Pd5Ge7 (I4mm)

Pd5Ge7 was modelled from Pd5Sn7 (I4mm) by replacing Sn by Ge.

We optimised the atoms and lattice with plane-wave r2SCAN, keeping the symmetry. For comparison we relaxed it with the hybrid HSE06, PBEsol and the machine-learned potential SevenNet-l3i5.

Computing times, on virtual CPUs of a shared Intel Xeon server
Method | k-points | One run
r2SCAN | 6×6×6 | 3.1 min on 1 CPU
PBEsol | 6×6×6 | 97 s on 1 CPU
HSE06 | 6×6×6 | 2.7 min on 12 CPUs
HSE03 | 6×6×6 | 1.7 min on 12 CPUs
SevenNet-l3i5 | n/a | under 1 s on 1 CPU
One run is the wall time to compute the 12-atom cell from scratch, at fixed geometry with those k-points, plus any analysis of its bands, orbitals and charges, which differs between methods.

HSE06 tends to make a metal's bands too wide and its moments too large, so a GGA is often nearer to measurement. The density of states is a broadened average over interpolated bands, and can be 20% or more from the value at the Fermi level itself.

Property | Method and value
Formation energy (eV/atom) | r2SCAN gives −0.203, HSE06 gives −0.333, PBEsol gives −0.317, SevenNet-l3i5 gives −0.331
Volume per atom (Å³) | r2SCAN gives 17.38, HSE06 gives 17.26, PBEsol gives 17.07, SevenNet-l3i5 gives 17.84
Bulk modulus (GPa) | PBEsol gives 126, SevenNet-l3i5 gives 110
Density of states within 0.4 eV of E_F (states/eV per atom) | r2SCAN gives 0.36, HSE06 gives 0.30, PBEsol gives 0.39
Shear modulus (GPa) | PBEsol gives 35, SevenNet-l3i5 gives 17
Debye temperature from elasticity (K) | PBEsol gives 264, SevenNet-l3i5 gives 189
Highest phonon at Γ (cm⁻¹) | r2SCAN gives 257, PBEsol gives 261, SevenNet-l3i5 gives 237

It has no band gap in r2SCAN, and the states at the Fermi level are mainly Ge p and Pd d. It has none in HSE06 or HSE03 either.

At 0 K, r2SCAN finds no imaginary vibration at the zone centre.

Tetragonal, I4mm (No. 107), with a = 8.133 Å, c = 6.307 Å
Pd 2a (0, 0, 0.974), 8d (0, 0.250, 0.346)
Ge 2a (0, 0, 0.599), 4b (0, 1/2, 0.097), 8c (0.215, 0.215, 0.019)